CsCNSe (Pnma)

This crystal was modelled from CsCNS (Pnma) by replacing S by Se.

VASP relaxed the cell in PBEsol, with PBE PAW potentials (C, N, Se, Cs_sv), a 520 eV cutoff, Gaussian smearing of 0.02 eV. That geometry also served for the hybrid HSE06@PBE (GPAW). A copy was also relaxed with the machine-learned potential MACE-MPA-0.

Computing times, on virtual CPUs of a shared server
Method | k-points | One run
PBEsol (VASP) | 3×4×3 | not given
mBJ (VASP) | 3×4×3 | not given
HSE06@PBE (GPAW) | 2×2×2 | 3 min on 6 CPUs
MACE-MPA-0 | n/a | 1 s on 1 CPU
One run is the wall time to compute the 16-atom cell from scratch, at fixed geometry with those k-points, plus any analysis of its bands, orbitals and charges, which differs between methods.

The formation energy's elemental references include diamond-cubic C. In PBEsol, the conduction edge lies off the points of symmetry and was only roughly located, which at times puts the electron mass 10% or more off.

data_CsCNSe
_symmetry_space_group_name_H-M 'Pnma'
_symmetry_Int_Tables_number 62
_cell_length_a 8.084
_cell_length_b 6.367
_cell_length_c 8.423
_cell_angle_alpha 90
_cell_angle_beta 90
_cell_angle_gamma 90
loop_
_atom_site_label
_atom_site_fract_x
_atom_site_fract_y
_atom_site_fract_z
C1 0.1863 0.25 0.5587
N1 0.3015 0.25 0.4711
Se1 0.0175 0.25 0.6963
Cs1 0.1826 0.25 0.1133

Property | PBEsol | HSE06@PBE | MACE-MPA-0
Band gap (eV) | 3.73 | 4.86 | n/a
Formation energy (eV/atom) | −0.341 | n/a | −0.438
Volume per atom (Å³) | 27.10 | n/a | 31.45
Harmonic-mean electron mass (m_e) | 0.844 | n/a | n/a

In PBEsol the gap is nearly direct; the valence edge is mainly Se p; the conduction edge is mainly C p and N p.

The measured lattice constant b is 6.3387 Å (Shlyaykher et al., 2021), while PBEsol gives 6.367 Å. The measured lattice constant a is 8.1188 Å (Shlyaykher et al., 2021), while PBEsol gives 8.084 Å. The measured lattice constant c is 8.4813 Å (Shlyaykher et al., 2021), while PBEsol gives 8.423 Å. The measured volume per atom is 27.28 Å³ (Shlyaykher et al., 2021), while PBEsol gives 27.10 Å³.

At 0 K, MACE-MPA-0 finds almost no stiffness against one strain.